LaY2Sn (P4mm)

This crystal was derived from LaY2In (Pmm2) by replacing In by Sn.

PBEsol: plane-wave DFT (our DFT code), gave the structure

Computing times, on virtual CPUs of a shared AMD EPYC server
Method | k-points | One run
PBEsol (our DFT code) | 10×8×5 | 37 s on 1 CPU
MS-PBEl (VASP) | 10×8×5 | not given
r2SCAN (our DFT code) | 10×8×5 | 49 s on 1 CPU
HSE06 (our DFT code) | 8×7×4 | 1.7 min on 2 CPUs
HISS+SOC (our DFT code) | 8×7×4 | 9.4 min on 8 CPUs
One run is the wall time to compute the 4-atom cell from scratch, at fixed geometry with those k-points, plus any analysis of its bands, orbitals and charges, which differs between methods.

The cell's proportions changed by 29% as it relaxed. The plasma energy is the unscreened one, from the bands' slopes on the Fermi surface, which was sampled on a fine grid of its own, and not on the k-mesh. It is not the plasmon's energy, which is shifted by transitions between bands. Among metals that have been measured, Drude fits to optical data mostly come within 10% of such values for simple and noble metals. They are up to about 40% lower for transition metals and their compounds, and lower still for strongly correlated ones. The mean over directions is a root mean square. The product ρλ of resistivity and mean free path follows from the Fermi surface alone, which was sampled on a fine grid of its own, and not on the k-mesh. It assumes one mean free path λ for all electrons, and gives neither ρ nor λ by itself. The smaller it is, the less resistivity a thin film's or wire's surfaces add. As a guide to real films it is rough: among metals that have been measured, fits to resistivity against thickness match it for some, and are larger for most, at times tenfold. The mean over directions is a harmonic one.

data_LaY2Sn
_symmetry_space_group_name_H-M 'P4mm'
_symmetry_Int_Tables_number 99
_cell_length_a 4.194
_cell_length_b 4.194
_cell_length_c 6.66
_cell_angle_alpha 90
_cell_angle_beta 90
_cell_angle_gamma 90
loop_
_atom_site_label
_atom_site_fract_x
_atom_site_fract_y
_atom_site_fract_z
Y1 0 0 0.4639
Y2 0.5 0.5 0.7367
Sn1 0.5 0.5 0.2479
La1 0 0 0.0091

At 0 K, PBEsol finds no imaginary vibration in a supercell of 72 atoms.

Property | PBEsol
Formation energy (eV/atom) | −0.404
Volume per atom (Å³) | 29.29
Drude plasma energy (mean over directions), in eV | 3.25
Resistivity times mean free path, ρλ (mean over directions), in 10⁻¹⁶ Ω m² | 16.2

It has no band gap in PBEsol. It has none in HSE06 or HISS+SOC either. r2SCAN in our DFT code disagrees on the resistivity times mean free path, ρλ (mean over directions), giving 21.1 × 10⁻¹⁶ Ω m². The machine-learned potential SevenNet-l3i5 has no result, as it relaxes the parent to another structure.